Relaxed structures: NaO3Cl

In NaO3Cl, every Cl atom was replaced by F, Br or I. Each began in the structure of NaO3Cl, and the atoms and the lattice relaxed within its symmetry.

NaO3Cl (P213), relaxed in PBEsol (VASP):
{"group": "P2_13", "cell": {"a": 6.554}, "sites": [["Cl", "4a", 0.0849, 0.5849, 0.9151], ["Na", "4a", 0.0697, 0.0697, 0.0697], ["O", "12b", 0.0029, 0.2001, 0.4074]]}

NaO3Br (P213), relaxed in PBEsol (VASP):
{"group": "P2_13", "cell": {"a": 6.673}, "sites": [["Br", "4a", 0.0966, 0.5966, 0.9034], ["Na", "4a", 0.0777, 0.0777, 0.0777], ["O", "12b", 0.0103, 0.2172, 0.4028]]}

NaO3I (P213), relaxed in PBEsol (VASP):
{"group": "P2_13", "cell": {"a": 6.779}, "sites": [["I", "4a", 0.1134, 0.6134, 0.8866], ["Na", "4a", 0.0857, 0.0857, 0.0857], ["O", "12b", 0.0113, 0.2281, 0.4027]]}

NaO3Br (P213), held on the lattice of NaO3Cl, relaxed in PBEsol (VASP):
{"group": "P2_13", "cell": {"a": 6.554}, "sites": [["Br", "4a", 0.099, 0.599, 0.901], ["Na", "4a", 0.0784, 0.0784, 0.0784], ["O", "12b", 0.0104, 0.2202, 0.4013]]}
